Relaxed structures: BaNCSCl

The amount of As in BaNCSCl was varied, by putting it in place of one C atom in cells of 40 and 20 atoms. In each cell the atoms and the lattice relaxed.

BaNCSCl (P21/m), relaxed in PBEsol (VASP):
{"group": "P2_1/m", "cell": {"a": 5.83, "b": 4.598, "c": 8.607, "beta": 98.97}, "sites": [["Ba", "2e", 0.2111, 0.25, 0.3009], ["C", "2e", 0.3916, 0.25, 0.8469], ["Cl", "2e", 0.2522, 0.75, 0.5518], ["N", "2e", 0.4201, 0.75, 0.1892], ["S", "2e", 0.134, 0.25, 0.8972]]}

As substituting for C in BaNCSCl (P21/m), 12.5% As, spin-polarized, relaxed in PBEsol (VASP):
40
Lattice="4.5566 0 8.4993 -5.9083 9.2045 0.0016 -5.9083 -9.2045 0.0016" pbc="T T T"
S -6.833 -5.756 0.913
S -6.876 -1.147 0.9
S -0.925 -1.148 0.912
S -6.876 3.448 0.9
C -8.44 -1.159 1.346
C -2.498 -1.143 1.325
C -2.498 3.444 1.325
C -8.44 3.46 1.346
N -3.648 -1.14 1.62
N -3.648 3.442 1.62
N -3.679 -5.745 1.653
N -9.587 -1.159 1.654
Ba -5.059 -3.422 2.541
Ba -5.059 5.723 2.541
Ba -5.049 -8.054 2.56
Ba -5.034 1.151 2.554
Cl -2.087 -3.442 3.821
Cl -7.988 1.151 3.807
Cl -2.028 1.151 3.837
Cl -2.087 5.743 3.821
Cl -5.167 -5.649 4.716
Cl 0.741 -1.254 4.715
Cl -5.152 -1.159 4.683
Cl -5.152 3.46 4.683
Ba -2.104 -5.74 5.979
Ba -2.255 -1.144 5.976
Ba -2.255 3.445 5.976
Ba -2.104 8.041 5.979
As 1.011 1.151 6.382
N -3.682 1.151 6.774
N -3.584 -3.476 6.934
N -3.584 5.777 6.934
N 2.6 1.151 6.975
C -4.733 -3.48 7.234
C 1.176 -3.423 7.232
C -4.795 1.151 7.184
S -0.399 -3.419 7.649
S -0.399 5.72 7.649
S -6.342 1.151 7.683
S -0.682 1.151 7.717

As substituting for C in BaNCSCl (P21/m), 25% As, spin-polarized, relaxed in PBEsol (VASP):
20
Lattice="-5.9867 4.6132 -0.0074 -5.9867 -4.6132 -0.0074 4.63 0 8.4913" pbc="T T T"
S -6.957 -1.172 0.928
S -0.97 -1.135 0.935
C -8.527 -1.164 1.352
C -2.541 -1.143 1.359
N -3.693 -1.155 1.65
N -3.693 3.462 1.65
Ba -5.092 -3.46 2.534
Ba -5.099 1.153 2.514
Cl -8.095 1.153 3.813
Cl -2.027 1.153 3.829
Cl 0.771 -1.238 4.699
Cl -5.216 -1.069 4.691
Ba -2.189 -1.13 5.997
Ba -2.189 3.437 5.997
As 1.046 1.153 6.404
N -3.708 1.153 6.825
N -3.36 -3.46 7.014
C -4.835 1.153 7.195
S -0.414 -3.46 7.654
S -0.659 1.153 7.732
